TaNb3W8 (Cm)

TaNb3W8 was modelled from TaW2 (Cmcm) by replacing 75% of the Ta by Nb in an ordered pattern.

Structure relaxed by r2SCAN in a DFT program. Relaxed separately: the machine-learned potential PET-OMAD-S.

Computing times, on virtual CPUs of a shared AMD EPYC server
Method | k-points | One run
r2SCAN | 7×7×5 | 3.7 min on 1 CPU
PET-OMAD-S | n/a | under 1 s on 1 CPU
One run is the wall time to compute the 12-atom cell from scratch, at fixed geometry with those k-points, plus any analysis of its bands, orbitals and charges, which differs between methods.

The density of states is a broadened average over interpolated bands, and can be 20% or more from the value at the Fermi level itself.

{"space_group": "Cm (No. 8)", "abc_angstrom": [6.409, 9.057, 7.01], "angles": [90, 103.24, 90], "sites": [["Ta", "2a", 0.9167, 0, 0.1668], ["Nb", "2a", 0.4168, 0, 0.167], ["Nb", "4b", 0.3334, 0.2505, 0.8335], ["W", "2a", 0.0819, 0, 0.8269], ["W", "2a", 0.5815, 0, 0.8269], ["W", "4b", 0.1682, 0.25, 0.1729], ["W", "2a", 0.7511, 0, 0.5051], ["W", "2a", 0.2515, 0, 0.505], ["W", "4b", 0.4987, 0.2505, 0.4947]]}

Formation energy (eV/atom): r2SCAN gives −0.071, PET-OMAD-S gives −0.049
Volume per atom (Å³): r2SCAN gives 16.50, PET-OMAD-S gives 16.27
Bulk modulus (GPa): r2SCAN gives 270, PET-OMAD-S gives 245
Density of states within 0.4 eV of E_F (states/eV per atom): r2SCAN gives 0.45
Shear modulus (GPa): r2SCAN gives 122, PET-OMAD-S gives 91
Debye temperature from elasticity (K): r2SCAN gives 358, PET-OMAD-S gives 311

It has no band gap in r2SCAN, and the states at the Fermi level are mainly W d and Nb d.

At 0 K, PBEsol in a DFT program finds no imaginary vibration at the zone centre.